Relaxed structures: InGa2As3

In InGa2As3, one Ga atom in 8 (site 1 of 2) was replaced by Si or Cd. All runs used one cell of 24 atoms, in which the atoms and the lattice relaxed.

Si substituting for Ga (site 1 of 2) in InGa2As3 (C2221), 1 in 8, relaxed in r2SCAN:
24
Lattice="5.8491 0.0033 5.8338 -5.8795 -0.0034 5.8644 2.9271 -8.6151 -0.0076" pbc="T T T"
Ga 2.909 -7.154 1.472
Ga -0.008 -4.3 1.465
As 4.3 -5.616 2.843
As -1.33 -0.038 2.916
As 1.433 -2.983 3.047
In -0.005 -7.164 4.377
In 5.839 -7.109 4.382
Si 2.916 -4.355 4.378
Ga 0.004 -1.472 4.41
As 4.41 -2.975 5.703
As 4.256 -8.605 5.837
As -1.418 -2.945 5.758
As 7.38 -5.664 5.926
As 1.525 -5.628 5.906
As -4.547 -0.007 5.887
Ga 2.925 -7.137 7.287
Ga -0.021 -4.275 7.312
In -2.934 -1.496 7.33
In 2.895 -1.504 7.296
As 4.313 -5.674 8.677
As 1.553 -8.573 8.752
As 1.37 -2.937 8.87
Ga 2.903 -4.332 10.229
Ga -0.043 -1.435 10.214

Si substituting for Ga (site 1 of 2) in InGa2As3 (C2221), 1 in 8, relaxed in PBEsol (doubtful: it relaxed to a cell whose proportions differ from the given one's by over 8%):
24
Lattice="5.845 -0.0002 5.8288 -5.8438 0.0007 5.8275 2.9228 -8.6268 -0.0001" pbc="T T T"
Ga 2.902 -7.171 1.476
Ga 0 -4.311 1.459
As 4.289 -5.635 2.852
As -1.322 -0.051 2.904
As 1.439 -2.986 3.034
In 0.012 -7.175 4.353
In 5.835 -7.12 4.386
Si 2.923 -4.336 4.373
Ga 0.019 -1.475 4.395
As 4.418 -2.98 5.7
As -1.404 -2.95 5.734
As 4.266 -8.626 5.828
As 7.374 -5.681 5.927
As 1.542 -5.641 5.878
As -4.514 -0.003 5.853
Ga 2.945 -7.145 7.263
Ga 0.002 -4.252 7.286
In -2.903 -1.485 7.293
In 2.903 -1.51 7.277
As 1.575 -8.579 8.721
As 4.328 -5.687 8.659
As 1.395 -2.943 8.851
Ga 2.924 -4.347 10.2
Ga -0.018 -1.427 10.174

Cd substituting for Ga (site 1 of 2) in InGa2As3 (C2221), 1 in 8, relaxed in r2SCAN:
24
Lattice="5.8516 -0.0154 5.8472 -5.8517 0.0139 5.8473 2.9476 -8.7533 0.0011" pbc="T T T"
Ga 2.962 -7.292 1.421
Ga 0.012 -4.306 1.463
As 4.404 -5.856 2.765
As 1.59 -8.689 2.934
As 1.342 -2.913 2.98
In 5.889 -7.277 4.375
In 0.006 -7.194 4.388
Cd 2.934 -4.434 4.371
Ga -0.029 -1.443 4.363
As -1.389 -2.986 5.759
As 4.509 -2.938 5.818
As -4.503 0.011 5.807
As 4.276 -8.755 5.854
As 7.385 -5.769 5.946
As 1.496 -5.835 6.032
Ga 2.928 -7.309 7.346
Ga 0.011 -4.376 7.307
In -2.936 -1.489 7.291
In 2.938 -1.491 7.321
As 4.335 -5.752 8.672
As -1.321 -0.056 8.802
As 1.414 -3.007 8.856
Ga 2.936 -4.408 10.233
Ga 0.032 -1.51 10.242

Cd substituting for Ga (site 1 of 2) in InGa2As3 (C2221), 1 in 8, relaxed in PBEsol (doubtful: it relaxed to a cell whose proportions differ from the given one's by over 8%):
24
Lattice="5.8322 -0.0163 5.8321 -5.8325 0.0155 5.8324 2.9399 -8.7275 0.0005" pbc="T T T"
Ga 2.954 -7.273 1.417
Ga 0.013 -4.289 1.458
As 4.386 -5.834 2.764
As 1.584 -8.662 2.928
As 1.347 -2.911 2.979
In 5.872 -7.254 4.362
In 0.007 -7.168 4.377
Cd 2.925 -4.425 4.358
Ga -0.028 -1.437 4.352
As -1.384 -2.976 5.744
As 4.268 -8.729 5.839
As 4.484 -2.937 5.797
As -4.486 0.012 5.792
As 7.361 -5.752 5.932
As 1.499 -5.81 6.011
Ga 2.92 -7.289 7.326
Ga 0.011 -4.36 7.287
In -2.928 -1.485 7.271
In 2.93 -1.488 7.303
As 4.323 -5.734 8.647
As 1.41 -2.998 8.833
As -1.32 -0.055 8.78
Ga 2.927 -4.397 10.206
Ga 0.031 -1.506 10.216
